Relaxed structures: BiSb3S6

In BiSb3S6, one Sb atom in 12 (site 1 of 3) was replaced by Zn, Ge or Hg. All runs used one cell of 40 atoms, in which the atoms and the lattice relaxed.

BiSb3S6 (P21/m), relaxed in r2SCAN:
{"group": "P2_1/m", "cell": {"a": 11.48, "b": 3.884, "c": 11.828, "beta": 101.06}, "sites": [["Bi", "2e", 0.1789, 0.75, 0.0137], ["S", "2e", 0.0402, 0.25, 0.8879], ["S", "2e", 0.1256, 0.75, 0.4479], ["S", "2e", 0.2166, 0.25, 0.2243], ["S", "2e", 0.2682, 0.75, 0.7997], ["S", "2e", 0.3801, 0.25, 0.5555], ["S", "2e", 0.384, 0.25, 0.0442], ["Sb", "2e", 0.0387, 0.25, 0.3047], ["Sb", "2e", 0.3411, 0.75, 0.4137], ["Sb", "2e", 0.4168, 0.25, 0.8464]]}

BiSb3S6 (P21/m), relaxed in r2SCAN+rVV10:
{"group": "P2_1/m", "cell": {"a": 11.328, "b": 3.868, "c": 11.588, "beta": 100.31}, "sites": [["Bi", "2e", 0.1803, 0.75, 0.0144], ["S", "2e", 0.0409, 0.25, 0.8848], ["S", "2e", 0.1247, 0.75, 0.4527], ["S", "2e", 0.2155, 0.25, 0.2251], ["S", "2e", 0.2708, 0.75, 0.7946], ["S", "2e", 0.3801, 0.25, 0.5565], ["S", "2e", 0.384, 0.25, 0.0432], ["Sb", "2e", 0.0337, 0.25, 0.3085], ["Sb", "2e", 0.3417, 0.75, 0.4114], ["Sb", "2e", 0.4209, 0.25, 0.8413]]}

Zn substituting for Sb (site 1 of 3) in BiSb3S6 (P21/m), 1 in 12, relaxed in r2SCAN:
40
Lattice="0 -7.7635 0 11.4868 0 -0.1499 -3.0026 3.8818 11.6918" pbc="T T T"
Bi 9.249 -6.78 -0.076
Bi 9.249 -2.924 -0.076
Bi 1.748 -4.852 0.163
S 4.364 -6.788 0.481
S 4.364 -2.916 0.481
Bi 1.658 -0.97 0.466
S 10.697 -4.852 1.273
S 10.641 -0.97 1.318
Sb 6.155 -4.852 1.573
Sb 6.203 -0.97 1.597
S 7.861 -6.794 2.227
S 7.861 -2.911 2.227
S 1.942 -6.81 2.594
S 1.942 -2.894 2.594
Sb -0.208 -2.958 3.716
Sb -0.208 1.018 3.716
S 5.29 -4.852 4.686
S 5.86 -0.97 4.788
Sb 2.918 -0.97 4.887
S 0.618 -4.852 5.248
S 0.367 -0.97 5.359
Zn 2.995 -4.852 5.483
S 8.589 -2.936 6.238
S 8.589 0.995 6.238
Sb 5.849 -2.911 6.46
Sb 5.849 0.97 6.46
S 3.158 -2.774 6.658
S 3.158 0.833 6.658
Sb 8.795 -0.97 7.941
Sb 8.838 -4.852 7.99
S 6.353 -0.97 8.409
S 6.447 -4.852 8.548
S 0.432 -0.97 9.326
S 0.501 2.911 9.262
Sb 2.033 -2.919 9.81
Sb 2.033 0.978 9.81
S -2.45 -2.902 10.44
S -2.45 0.961 10.44
S 4.209 -0.97 11.017
S 4.19 2.911 11.023

Zn substituting for Sb (site 1 of 3) in BiSb3S6 (P21/m), 1 in 12, relaxed in PBEsol:
40
Lattice="0 -7.7036 0 11.2859 0 -0.1537 -2.9622 3.8518 11.0618" pbc="T T T"
Bi 1.975 -4.815 0.23
Bi 1.879 -0.963 0.4
S 4.232 -6.739 0.608
S 4.232 -2.89 0.608
S 10.563 -4.815 1.126
S 10.511 -0.963 1.126
Sb 6.151 -4.815 1.559
Sb 6.217 -0.963 1.555
S 7.838 -6.74 2.075
S 7.838 -2.889 2.075
S 1.896 -6.754 2.579
S 1.896 -2.876 2.579
Sb -0.399 -2.929 3.499
Sb -0.399 1.003 3.499
S 5.042 -4.815 4.477
S 5.57 -0.963 4.453
Sb 2.67 -0.963 4.641
S 0.339 -4.815 5.094
S 0.132 -0.963 5.177
Zn 2.718 -4.815 5.299
S 8.333 -2.909 5.717
S 8.333 0.984 5.717
Sb 5.688 -2.892 6.17
Sb 5.688 0.966 6.17
S 2.943 -2.773 6.445
S 2.943 0.847 6.445
Sb 8.824 -4.815 7.443
Sb 8.788 -0.963 7.454
S 6.388 -0.963 8.173
S 6.431 2.889 8.203
S 0.443 -0.963 8.791
S 0.457 2.889 8.779
Sb 2.07 -2.901 9.289
Sb 2.07 0.975 9.289
S -2.289 -2.877 9.767
S -2.289 0.951 9.767
S 4.094 2.889 10.246
S 4.07 -0.963 10.266
Bi 6.296 -2.879 10.685
Bi 6.296 0.954 10.685

Zn substituting for Sb (site 1 of 3) in BiSb3S6 (P21/m), 1 in 12, relaxed in r2SCAN+rVV10:
40
Lattice="0 -7.7266 0 11.3365 0 -0.0292 -2.8455 3.8633 11.3013" pbc="T T T"
Bi 1.941 -4.829 0.16
Bi 1.8 -0.966 0.427
S 4.273 -6.758 0.556
S 4.273 -2.9 0.556
S 10.593 -4.829 1.282
S 10.538 -0.966 1.306
Sb 6.134 -4.829 1.66
Sb 6.194 -0.966 1.684
S 7.806 -6.757 2.248
S 7.806 -2.901 2.248
S 1.915 -6.757 2.604
S 1.915 -2.902 2.604
Sb -0.312 -2.947 3.599
Sb -0.312 1.015 3.599
S 5.233 -4.829 4.693
Sb 2.801 -0.966 4.729
S 5.763 -0.966 4.736
S 0.423 -4.829 5.184
S 0.261 -0.966 5.245
Zn 2.83 -4.829 5.4
S 8.433 -2.925 6.015
S 8.433 0.994 6.015
Sb 5.773 -2.897 6.413
Sb 5.773 0.966 6.413
S 3.008 -2.765 6.511
S 3.008 0.833 6.511
Sb 8.909 -4.829 7.745
Sb 8.859 -0.966 7.723
S 6.5 -0.966 8.433
S 6.566 2.897 8.503
S 0.661 2.897 8.948
S 0.618 -0.966 8.99
Sb 2.219 -2.914 9.51
Sb 2.219 0.983 9.51
S -2.181 -2.892 10.014
S -2.181 0.961 10.014
S 4.255 -0.966 10.679
S 4.251 2.897 10.682
Bi 6.412 -2.883 11.145
Bi 6.412 0.951 11.145

Ge substituting for Sb (site 1 of 3) in BiSb3S6 (P21/m), 1 in 12, relaxed in r2SCAN:
40
Lattice="0 -7.7387 0 11.5821 0 0.1467 -2.7358 3.8694 11.4782" pbc="T T T"
Bi 2.353 -4.837 0.073
S 4.304 -6.739 0.546
S 4.304 -2.934 0.546
Bi 1.762 -0.967 0.571
S 10.791 -4.837 1.347
S 10.756 -0.967 1.505
Sb 6.383 -4.837 1.789
Sb 6.381 -0.967 1.835
S 7.961 -6.808 2.366
S 7.961 -2.865 2.366
S 1.907 -6.745 2.648
S 1.907 -2.929 2.648
Sb -0.33 -2.922 3.591
Sb -0.33 0.987 3.591
Sb 2.905 -0.967 4.932
Ge 2.761 -4.837 5.015
S 5.973 -4.837 5.086
S 5.852 -0.967 5.094
S 0.306 -4.837 5.233
S 0.256 -0.967 5.225
S 8.604 -2.861 6.432
S 8.604 0.927 6.432
S 2.927 -2.924 6.52
S 2.927 0.99 6.52
Sb 6.082 -2.938 6.746
Sb 6.082 1.003 6.746
Sb 9.167 -0.967 8.023
Sb 9.298 -4.837 8.409
S 6.917 2.902 8.95
S 6.922 -0.967 8.994
S 0.83 -0.967 9.139
S 0.938 2.902 9.1
Sb 2.477 -2.953 9.719
Sb 2.477 1.018 9.719
S -2.035 -2.988 10.202
S -2.035 1.053 10.202
S 4.339 2.902 10.947
S 4.539 -0.967 10.99
Bi 6.853 -2.844 11.352
Bi 6.853 0.91 11.352

Ge substituting for Sb (site 1 of 3) in BiSb3S6 (P21/m), 1 in 12, relaxed in PBEsol:
40
Lattice="0 -7.683 0 11.3117 0 0.0112 -2.8004 3.8415 11.0238" pbc="T T T"
Bi 2.021 -4.802 0.261
Bi 1.967 -0.96 0.324
S 4.248 -6.719 0.644
S 4.248 -2.885 0.644
S 10.603 -4.802 1.292
S 10.586 -0.96 1.297
Sb 6.211 -4.802 1.686
Sb 6.224 -0.96 1.679
S 7.853 -6.725 2.215
S 7.853 -2.879 2.215
S 1.9 -6.701 2.638
S 1.9 -2.903 2.638
Sb -0.432 -2.905 3.477
Sb -0.432 0.984 3.477
S 5.589 -4.802 4.641
Ge 2.643 -4.802 4.75
Sb 2.695 -0.96 4.711
S 5.621 -0.96 4.655
S 0.175 -4.802 5.158
S 0.13 -0.96 5.166
S 8.378 -2.882 5.883
S 8.378 0.961 5.883
Sb 5.792 -2.905 6.345
Sb 5.792 0.984 6.345
S 2.871 -2.928 6.354
S 2.871 1.007 6.354
Sb 8.996 -4.802 7.578
Sb 8.966 -0.96 7.585
S 6.631 -0.96 8.412
S 6.649 2.881 8.403
S 0.652 -0.96 8.797
S 0.654 2.881 8.816
Sb 2.284 -2.884 9.301
Sb 2.284 0.963 9.301
S -2.078 -2.885 9.748
S -2.078 0.964 9.748
S 4.272 2.881 10.349
S 4.271 -0.96 10.36
Bi 6.52 -2.877 10.786
Bi 6.52 0.956 10.786

Ge substituting for Sb (site 1 of 3) in BiSb3S6 (P21/m), 1 in 12, relaxed in r2SCAN+rVV10:
40
Lattice="0 -7.6947 0 11.3536 0 0.2376 -2.589 3.8473 11.2631" pbc="T T T"
Bi 2.086 -4.809 0.196
Bi 1.881 -0.962 0.39
S 4.263 -6.715 0.593
S 4.263 -2.903 0.593
S 10.615 -4.809 1.511
S 10.594 -0.962 1.551
Sb 6.174 -4.809 1.873
Sb 6.205 -0.962 1.891
S 7.794 -6.745 2.459
S 7.794 -2.874 2.459
S 1.913 -6.716 2.628
S 1.913 -2.903 2.628
Sb -0.352 -2.909 3.53
Sb -0.352 0.985 3.53
Sb 2.851 -0.962 4.812
Ge 2.758 -4.809 4.888
S 5.873 -4.809 5.045
S 5.844 -0.962 5.058
S 0.303 -4.809 5.189
S 0.275 -0.962 5.19
S 8.514 -2.876 6.332
S 8.514 0.952 6.332
S 2.925 -2.918 6.424
S 2.925 0.995 6.424
Sb 5.946 -2.911 6.715
Sb 5.946 0.987 6.715
Sb 9.134 -0.962 7.989
Sb 9.181 -4.809 8.066
S 6.863 -0.962 8.871
S 6.874 2.886 8.853
S 0.938 -0.962 8.989
S 0.969 2.886 8.997
Sb 2.542 -2.902 9.544
Sb 2.542 0.979 9.544
S -1.861 -2.909 9.983
S -1.861 0.985 9.983
S 4.476 2.886 10.843
S 4.523 -0.962 10.861
Bi 6.754 -2.864 11.268
Bi 6.754 0.941 11.268

Hg substituting for Sb (site 1 of 3) in BiSb3S6 (P21/m), 1 in 12, relaxed in r2SCAN:
40
Lattice="0 -7.7702 0 11.6039 0 0.1049 -2.7837 3.8851 11.4655" pbc="T T T"
Bi 2.025 -4.856 0.166
Bi 1.771 -0.971 0.501
S 4.376 -6.803 0.6
S 4.376 -2.91 0.6
S 10.819 -4.856 1.358
S 10.772 -0.971 1.361
Sb 6.374 -4.856 1.75
Sb 6.393 -0.971 1.734
S 8.001 -6.806 2.294
S 8.001 -2.907 2.294
S 1.871 -6.764 2.591
S 1.871 -2.949 2.591
Sb -0.381 -2.925 3.495
Sb -0.381 0.982 3.495
Sb 2.877 -0.971 4.74
S 5.899 -4.856 4.984
S 6.06 -0.971 4.963
S 0.008 -4.856 5.139
S 0.337 -0.971 5.177
Hg 2.433 -4.856 5.974
S 8.694 -2.903 6.375
S 8.694 0.96 6.375
Sb 6.094 -2.923 6.607
S 3.172 -2.635 6.592
S 3.172 0.692 6.592
Sb 6.094 0.981 6.607
Sb 9.228 -4.856 8.068
Sb 9.183 -0.971 8.107
S 6.915 2.914 8.836
S 6.867 -0.971 8.855
S 0.911 2.914 9.042
S 0.782 -0.971 9.201
Sb 2.393 -2.921 9.747
Sb 2.393 0.978 9.747
S -2.064 -2.914 10.195
S -2.064 0.972 10.195
S 4.511 -0.971 10.933
S 4.48 2.914 10.902
Bi 6.721 -2.876 11.311
Bi 6.721 0.934 11.311

Hg substituting for Sb (site 1 of 3) in BiSb3S6 (P21/m), 1 in 12, relaxed in PBEsol:
40
Lattice="0 -7.7131 0 11.4171 0 -0.0028 -2.8412 3.8565 11.0107" pbc="T T T"
Bi 2.004 -4.821 0.272
Bi 1.881 -0.964 0.43
S 4.282 -6.752 0.696
S 4.282 -2.889 0.696
S 10.667 -4.821 1.231
S 10.63 -0.964 1.207
Sb 6.304 -0.964 1.627
Sb 6.275 -4.821 1.668
S 7.93 -6.748 2.144
S 7.93 -2.893 2.144
S 1.84 -6.726 2.567
S 1.84 -2.916 2.567
Sb -0.488 -2.887 3.389
Sb -0.488 0.959 3.389
S 5.787 -0.964 4.533
S 5.598 -4.821 4.564
Sb 2.732 -0.964 4.561
S -0.084 -4.821 5.061
S 0.206 -0.964 5.101
Hg 2.302 -4.821 5.847
S 8.546 -2.876 5.857
S 8.546 0.948 5.857
Sb 5.952 -2.91 6.213
Sb 5.952 0.982 6.213
S 3.115 -2.618 6.467
S 3.115 0.689 6.467
Sb 9.115 -4.821 7.543
Sb 9.066 -0.964 7.608
S 6.682 -0.964 8.323
S 6.725 2.892 8.301
S 0.689 2.892 8.737
S 0.635 -0.964 8.815
Sb 2.269 -2.886 9.343
Sb 2.269 0.958 9.343
S -2.131 -2.893 9.728
S -2.131 0.964 9.728
S 4.292 -0.964 10.304
S 4.313 2.892 10.272
Bi 6.535 -2.873 10.673
Bi 6.535 0.945 10.673

Hg substituting for Sb (site 1 of 3) in BiSb3S6 (P21/m), 1 in 12, relaxed in r2SCAN+rVV10:
40
Lattice="0 -7.7365 0 11.4793 0 0.1354 -2.7215 3.8682 11.2277" pbc="T T T"
Bi 2.065 -4.835 0.191
Bi 1.812 -0.967 0.473
S 4.302 -6.772 0.625
S 4.302 -2.899 0.625
S 10.71 -4.835 1.384
S 10.667 -0.967 1.38
Sb 6.292 -4.835 1.779
Sb 6.324 -0.967 1.774
S 7.914 -6.772 2.323
S 7.914 -2.899 2.323
S 1.858 -6.722 2.597
S 1.858 -2.948 2.597
Sb -0.418 -2.912 3.467
Sb -0.418 0.977 3.467
Sb 2.844 -0.967 4.606
S 5.979 -0.967 4.843
S 5.77 -4.835 4.857
S -0.013 -4.835 5.118
S 0.322 -0.967 5.143
Hg 2.426 -4.835 5.872
S 8.621 -2.892 6.187
S 8.621 0.958 6.187
Sb 6.02 -2.912 6.492
S 3.151 -2.613 6.494
S 3.151 0.679 6.494
Sb 6.02 0.978 6.492
Sb 9.209 -4.835 7.886
Sb 9.16 -0.967 7.892
S 6.84 -0.967 8.683
S 6.879 2.901 8.671
S 0.916 2.901 8.86
S 0.822 -0.967 8.98
Sb 2.435 -2.909 9.536
Sb 2.435 0.975 9.536
S -1.995 -2.909 9.951
S -1.995 0.975 9.951
S 4.47 -0.967 10.705
S 4.453 2.901 10.685
Bi 6.716 -2.87 11.068
Bi 6.716 0.936 11.068
